Crystal record: Na13AgNi2O9 (P3)

The starting structure is that of Na14Mn2O9 (P3), with Mn replaced by Ni, and the Na on one of its sites replaced by Ag.

Method
VASP relaxed the atoms and the lattice in PBE+U, with PBE PAW potentials (O, Na_pv, Ni_pv, Ag), a 520 eV cutoff, Gaussian smearing of 0.05 eV, U = 6.2 eV on Ni d and 4×4×3 k-points along the computed cell's own vectors. r2SCAN was run once at that geometry, with no U, from the same starting spins. The spins are collinear and spin–orbit coupling is left out, so no moment has an orbital part. An atom's moment is the part within a sphere round it, so the atoms' moments needn't add up to the cell's. In a test, such moments on V to Ni lay typically 0.2 to 0.4 μB from measured ordered moments. In a test, a search of spin orders like the one below ended with antiparallel spins for three in four known antiferromagnets, and with parallel ones for seven in eight ferromagnets.

Computing times, on virtual CPUs of a shared Intel Xeon server
Method | k-points | Work | Runs | Total CPU time
PBE+U (VASP) | 4×4×3 | 1 cell of 25 atoms, relaxed | 3 | 1.8 h
r2SCAN (VASP) | 4×4×3 | 1 cell of 25 atoms, fixed geometry | 1 | 88 min
A total includes any relaxation, mostly from another method's geometry, and further runs for band edges, spin states, other properties or references, whose cells and meshes can differ.

The PBE+U formation energy is against the pure elements, each relaxed by the same method but with no U on Ni. It includes the fitted corrections of Wang et al. (2021) that the Materials Project uses: −0.687 eV for each O and −2.541 eV for each Ni. In a test on known compounds, such values lay typically 0.05 eV per atom from measured enthalpies, and over 0.18 in one case of ten. It doesn't show whether the crystal is stable against other compounds.

Structure
The crystal is trigonal, P3 (No. 143), with a = 6.658 Å, c = 9.440 Å. These and the sites are of the conventional cell, and the computed one has 25 atoms.

Element | Site | Position | Spin moment in PBE+U (μB) | Spin moment in r2SCAN (μB)
O | 1b | 1/3, 2/3, 0.0411 | 0.04 | 0.06
O | 1c | 2/3, 1/3, 0.9592 | 0.03 | 0.06
O | 1a | 0, 0, 0.0068 | 0.00 | 0.00
O | 3d | 0.3730, 0.3128, 0.6593 | 0.03 | 0.07
O | 3d | 0.0611, 0.3642, 0.3366 | 0.03 | 0.07
Na | 1a | 0, 0, 0.2558 | 0.00 | 0.00
Na | 3d | 0.0659, 0.3716, 0.5911 | 0.00 | 0.00
Na | 3d | 0.3796, 0.3139, 0.4073 | 0.00 | 0.00
Na | 3d | 0.3590, 0.0370, 0.0926 | 0.00 | 0.00
Na | 3d | 0.3302, 0.3691, 0.9058 | 0.00 | 0.00
Ni | 1b | 1/3, 2/3, 0.2602 | 1.78 | 1.64
Ni | 1c | 2/3, 1/3, 0.7404 | 1.78 | 1.63
Ag | 1a | 0, 0, 0.7586 | 0.01 | 0.01

Results
Property | Method and value
Net spin moment of the 25-atom cell | PBE+U gives 4.00 μB, r2SCAN gives 4.00 μB
Formation energy | PBE+U gives −1.335 eV/atom
Volume | PBE+U gives 14.50 Å³ per atom

In PBE+U the state given has parallel spins, and a gap at the computed k-points. Its spins started with sizes of 3 μB on Ni. The crystal was first relaxed from a start with parallel spins, and one other pattern of signs was then tried at that geometry. The first state is the one given. The other had antiparallel spins that cancel, and lay within 1 meV per atom of Ni of it, above or below. So small a difference leaves the true order open. The relaxation kept the symmetry of the atoms and their starting spins. Any distortions of under 0.02 Å were then averaged out.